YV3Fe4O12 (C2/m)

The starting structure is that of YFe4Cu3O12 (Im-3), with Cu replaced by V.

Method
VASP relaxed the atoms and the lattice in PBE+U, with PBE PAW potentials (O, V_pv, Fe_pv, Y_sv), a 520 eV cutoff, Gaussian smearing of 0.05 eV, U = 3.25 eV on V d, U = 5.3 eV on Fe d and 4×4×4 k-points along the computed cell's own vectors. r2SCAN was run once at that geometry, with no U, from the same starting spins. The spins are collinear and spin–orbit coupling is left out, so no moment has an orbital part. An atom's moment is the part within a sphere round it, so the atoms' moments needn't add up to the cell's. In a test, such moments on V to Ni lay typically 0.2 to 0.4 μB from measured ordered moments. In a test, a search of spin orders like the one below ended with antiparallel spins for three in four known antiferromagnets, and with parallel ones for seven in eight ferromagnets.

Computing times, on virtual CPUs of a shared Intel Xeon server
Method | k-points | Work | Runs | Total CPU time
PBE+U (VASP) | 4×4×4 | 1 cell of 20 atoms, relaxed | 14 | 13 h
r2SCAN (VASP) | 4×4×4 | 1 cell of 20 atoms, fixed geometry | 1 | 1.8 h
A total includes any relaxation, mostly from another method's geometry, and further runs for band edges, spin states, other properties or references, whose cells and meshes can differ.

A machine-learned potential finds that the relaxed structure, once disturbed, distorts and gains about 48 meV per atom or more. The PBE+U formation energy is against the pure elements, each relaxed by the same method but with no U on V or Fe. It includes the fitted corrections of Wang et al. (2021) that the Materials Project uses: −0.687 eV for each O, −1.700 eV for each V and −2.256 eV for each Fe. In a test on known compounds, such values lay typically 0.05 eV per atom from measured enthalpies, and over 0.18 in one case of ten. It doesn't show whether the crystal is stable against other compounds.

Structure
The crystal is monoclinic, C2/m (No. 12), with a = 10.610 Å, b = 7.594 Å, c = 7.540 Å, β = 134.7°. These and the sites are of the conventional cell, and the computed one has 20 atoms.

Element | Site | Position | Spin moment in PBE+U (μB) | Spin moment in r2SCAN (μB)
O | 4i | 0.2934, 0, 0.4563 | −0.14 | −0.18
O | 4i | 0.3206, 0, 0.1301 | 0.12 | 0.14
O | 8j | 0.0017, 0.1731, 0.7020 | 0.02 | 0.02
O | 8j | 0.1789, 0.3055, 0.1813 | −0.02 | −0.01
V | 2b | 0, 1/2, 0 | 1.90 | 1.85
V | 2d | 0, 1/2, 1/2 | 1.86 | 1.87
V | 2c | 0, 0, 1/2 | −1.88 | −1.85
Fe | 4e | 1/4, 1/4, 0 | 4.27 | 4.03
Fe | 4f | 1/4, 1/4, 1/2 | −4.26 | −4.04
Y | 2a | 0, 0, 0 | −0.01 | 0.00

Results
Net spin moment of the 20-atom cell: PBE+U gives 2.00 μB, r2SCAN gives 2.00 μB
Formation energy: PBE+U gives −2.150 eV/atom
Volume: PBE+U gives 10.79 Å³ per atom

In PBE+U the state given has antiparallel spins that don't cancel, and a gap at the computed k-points. Its spins started with sizes of 3 μB on V and 5 μB on Fe. The crystal was first relaxed from a start with parallel spins, and two other patterns of signs were then tried at that geometry. The lower lay 84 meV per atom of Fe or V below the first state, so it was relaxed in its turn and is the one given. The first had parallel spins, with a net moment of 26.00 μB for this cell. An order that wasn't tried may lie lower. The relaxation kept the symmetry of the atoms and their starting spins. Any distortions of under 0.02 Å were then averaged out. The crystal started in the space group Im-3 and ended in C2/m. That change may belong to this one state at 0 K, and need not be seen in a sample.